Computed properties of ZrTi2TaN4 (P2/m)

The starting structure is a calculated one from the Alexandria database (agm004811229).

r2SCAN: meta-GGA DFT (our DFT code), gave the structure
PBEsol: plane-wave DFT (our DFT code), relaxed for itself
SevenNet-0: machine-learned potential, relaxed for itself

Computing times, on virtual CPUs of a shared AMD EPYC server
Method | k-points | One run
r2SCAN (our DFT code) | 7×11×7 | 63 s on 1 CPU
r2SCAN (VASP) | 7×11×7 | not given
PBEsol (our DFT code) | 7×11×7 | 41 s on 1 CPU
OFR2 (VASP) | 7×11×7 | not given
r2SCAN+rVV10 (our DFT code) | 7×11×7 | 33 s on 1 CPU
HSE06 (our DFT code) | 6×9×6 | 45 s on 4 CPUs
SevenNet-0 | n/a | under 1 s on 1 CPU
PBEsol+DMFT (w2dynamics) | 12×8×8 | not given
One run is the wall time to compute the 8-atom cell from scratch, at fixed geometry with those k-points, plus any analysis of its bands, orbitals and charges, which differs between methods. DMFT's k-points and times are for primitive cells, which can have fewer atoms, and one run covers its bands and all the iterations of its loop.

The density of states is a broadened average over interpolated bands, and can be 20% or more from the value at the Fermi level itself.

The crystal is monoclinic, P2/m (No. 10), with a = 5.344 Å, b = 3.090 Å, c = 5.350 Å, β = 109.4°. Its sites are N 2m (0.740, 0, 0.253), 2n (0.264, 1/2, 0.261); Ti 1e (1/2, 1/2, 0), 1g (1/2, 0, 1/2); Zr 1a (0, 0, 0); Ta 1f (0, 1/2, 1/2).

Property | r2SCAN | PBEsol | SevenNet-0
Formation energy (eV/atom) | −1.694 | −1.701 | −1.561
Volume per atom (Å³) | 10.42 | 10.21 | 10.58
Bulk modulus (GPa) | n/a | 298 | 273
Density of states at E_F (states/eV per atom) | 0.41 | 0.41 | n/a
Shear modulus (GPa) | n/a | 179 | 89
Debye temperature from elasticity (K) | n/a | 695 | 500
Highest phonon at Γ (cm⁻¹) | n/a | 582 | 524

It has no band gap in r2SCAN. It has none in HSE06 either. Dynamical mean-field theory (PBEsol+DMFT in w2dynamics; U = 4.6 eV and J = 0.57 eV on Ti d; a static U of 6 eV on N p) describes the paramagnet at 600 K. Such results depend on U and J, and some true Mott insulators stay metals. The paramagnet is a Fermi liquid. It has a mass enhancement of 1.1 and no large unscreened d moment.

At 0 K, PBEsol finds an imaginary vibration in a supercell of 128 atoms, which may only come from too few k-points.